Relaxed structures: CrZrCN

One point defect at a time was put into CrZrCN: N vacancy; Zr vacancy; H interstitial. The perfect cell has 28 atoms. Its lattice was held, and the atoms relaxed.

A neutral N vacancy in CrZrCN (R3m), 28-atom cell, spin-polarized, not the ground state, relaxed in r2SCAN:
{"group": "R3", "cell": {"a": 8.441, "c": 14.849}, "sites": [["C", "3a", 0, 0, 0.5644], ["C", "9b", 0.0464, 0.8091, 0.229], ["C", "9b", 0.1435, 0.4292, 0.5635], ["Cr", "3a", 0, 0, 0.8265], ["Cr", "9b", 0.0469, 0.8102, 0.4918], ["Cr", "9b", 0.1377, 0.4234, 0.8267], ["N", "9b", 0.0485, 0.8086, 0.741], ["N", "9b", 0.1438, 0.4275, 0.0747], ["Zr", "3a", 0, 0, 0.3219], ["Zr", "9b", 0.0486, 0.8025, 0.9865], ["Zr", "9b", 0.1411, 0.4299, 0.3235]]}

A neutral N vacancy in CrZrCN (R3m), 28-atom cell, spin-polarized, not the ground state, relaxed in PBEsol:
{"group": "R3", "cell": {"a": 8.308, "c": 14.594}, "sites": [["C", "3a", 0, 0, 0.4383], ["C", "9b", 0.0488, 0.238, 0.1042], ["C", "9b", 0.1417, 0.7119, 0.4428], ["Cr", "3a", 0, 0, 0.176], ["Cr", "9b", 0.0442, 0.2524, 0.8391], ["Cr", "9b", 0.148, 0.7175, 0.1752], ["N", "9b", 0.0488, 0.2375, 0.5891], ["N", "9b", 0.1439, 0.7154, 0.9217], ["Zr", "3a", 0, 0, 0.681], ["Zr", "9b", 0.0467, 0.2375, 0.3425], ["Zr", "9b", 0.1357, 0.7134, 0.6794]]}

A neutral Zr vacancy in CrZrCN (R3m), 28-atom cell, spin-polarized, not the ground state, relaxed in r2SCAN:
{"group": "R3", "cell": {"a": 8.441, "c": 14.849}, "sites": [["C", "3a", 0, 0, 0.2761], ["C", "9b", 0.0495, 0.8058, 0.94], ["C", "9b", 0.1395, 0.4279, 0.2776], ["Cr", "3a", 0, 0, 0.5388], ["Cr", "9b", 0.0474, 0.819, 0.2026], ["Cr", "9b", 0.1464, 0.4523, 0.5432], ["N", "3a", 0, 0, 0.7938], ["N", "9b", 0.0416, 0.8067, 0.4519], ["N", "9b", 0.131, 0.4112, 0.7947], ["Zr", "9b", 0.0531, 0.8055, 0.7011], ["Zr", "9b", 0.137, 0.4242, 0.0404]]}

A neutral Zr vacancy in CrZrCN (R3m), 28-atom cell, spin-polarized, not the ground state, relaxed in PBEsol:
{"group": "R3", "cell": {"a": 8.308, "c": 14.594}, "sites": [["C", "3a", 0, 0, 0.7178], ["C", "9b", 0.0451, 0.2422, 0.3926], ["C", "9b", 0.1491, 0.7156, 0.7234], ["Cr", "3a", 0, 0, 0.4622], ["Cr", "9b", 0.0294, 0.1977, 0.1235], ["Cr", "9b", 0.1721, 0.7086, 0.4692], ["N", "3a", 0, 0, 0.2098], ["N", "9b", 0.052, 0.2401, 0.8708], ["N", "9b", 0.1369, 0.7107, 0.2089], ["Zr", "9b", 0.0477, 0.2445, 0.6261], ["Zr", "9b", 0.1377, 0.7172, 0.9678]]}

A neutral H interstitial in CrZrCN (R3m), 28-atom cell, spin-polarized, not the ground state, relaxed in r2SCAN:
29
Lattice="-3.1902 -3.6837 -4.9497 -1.5951 4.6047 -4.9497 4.7853 -0.9209 -4.9497" pbc="T T T"
Cr -0.062 -0.004 -11.087
C -0.075 -1.84 -10.03
C -1.643 0.927 -10.022
C 1.541 0.917 -10.028
Zr -0.055 -3.695 -8.666
Zr -1.652 -0.927 -8.676
Zr 1.527 -0.904 -8.665
Zr -0.05 1.838 -8.659
Zr 3.127 1.842 -8.688
Zr -3.245 1.814 -8.618
N -1.65 -2.777 -7.413
N 1.552 -2.757 -7.378
N -3.256 -0.005 -7.393
N -0.051 -0.013 -7.392
N 3.129 -0.001 -7.394
N -1.649 2.759 -7.387
N 1.539 2.763 -7.392
Cr 0.081 -1.853 -6.184
Cr -3.382 -1.849 -6.189
Cr -1.647 0.931 -6.159
Cr 3.148 -1.847 -6.139
Cr 1.527 0.926 -6.141
Cr -0.052 3.691 -6.14
H -1.651 -1.815 -5.707
C -1.651 -0.892 -5.059
C 1.558 -0.922 -5.076
C -0.057 1.839 -5.079
Zr -0.033 0.004 -3.708
C -0.059 0.01 -0.129

A neutral H interstitial in CrZrCN (R3m), 28-atom cell, spin-polarized, not the ground state, relaxed in PBEsol (doubtful):
29
Lattice="-3.1401 -3.6258 -4.8648 -1.57 4.5323 -4.8648 4.7101 -0.9065 -4.8648" pbc="T T T"
Cr -0.088 0.069 -10.896
C -0.098 -1.799 -9.898
C -1.615 0.914 -9.856
C 1.504 0.919 -9.892
Zr 1.505 -0.888 -8.557
Zr -0.067 -3.641 -8.528
Zr -1.628 -0.918 -8.511
Zr -3.198 1.791 -8.494
Zr 3.083 1.817 -8.521
Zr -0.045 1.806 -8.447
N -1.621 -2.737 -7.239
N 1.551 -2.721 -7.24
N -3.22 -0.003 -7.212
N -0.041 -0.04 -7.195
N 3.05 -0.011 -7.231
N -1.637 2.723 -7.206
N 1.516 2.722 -7.196
Cr 0.276 -1.882 -6.061
Cr -3.368 -1.815 -6.076
Cr 3.041 -1.828 -6.025
Cr -1.626 0.929 -6.04
Cr 1.475 0.873 -6.048
Cr -0.058 3.642 -6.026
H -1.562 -1.733 -5.846
C -1.616 -0.901 -5.036
C 1.546 -0.911 -4.957
C -0.063 1.813 -5.017
Zr -0.065 -0.002 -3.626
C -0.071 0 -0.174
